Relaxed structures: VTaC2

Biaxial strain was applied to VTaC2 in the (10-10) plane. Positive strain is tensile. Indices refer to the conventional cell of the ordered crystal (R-3m). On the cubic axes of the simpler crystal in which V and Ta aren't told apart, (10-10) is of the type {211}. The atoms and the rest of the lattice relaxed, so that the only stress is the imposed one.

VTaC2 (R-3m), +1% biaxial strain in the (10-10) plane, relaxed in PBE (GPAW):
{"group": "C2/m", "cell": {"a": 5.306, "b": 3.112, "c": 5.32, "beta": 109.54}, "sites": [["C", "4i", 0.2467, 0, 0.739], ["Ta", "2a", 0, 0, 0], ["V", "2d", 0, 0.5, 0.5]]}

VTaC2 (R-3m), +2% biaxial strain in the (10-10) plane, relaxed in PBE (GPAW):
{"group": "C2/m", "cell": {"a": 5.277, "b": 3.142, "c": 5.367, "beta": 109.36}, "sites": [["C", "4i", 0.2473, 0, 0.7395], ["Ta", "2a", 0, 0, 0], ["V", "2d", 0, 0.5, 0.5]]}

VTaC2 (R-3m), +3% biaxial strain in the (10-10) plane, relaxed in PBE (GPAW):
{"group": "C2/m", "cell": {"a": 5.248, "b": 3.173, "c": 5.413, "beta": 109.15}, "sites": [["C", "4i", 0.2479, 0, 0.74], ["Ta", "2a", 0, 0, 0], ["V", "2d", 0, 0.5, 0.5]]}

VTaC2 (R-3m), +3% biaxial strain in the (10-10) plane, other dimensions held, relaxed in PBE (GPAW):
{"group": "C2/m", "cell": {"a": 5.336, "b": 3.173, "c": 5.413, "beta": 109.18}, "sites": [["C", "4i", 0.248, 0, 0.7409], ["Ta", "2a", 0, 0, 0], ["V", "2d", 0, 0.5, 0.5]]}
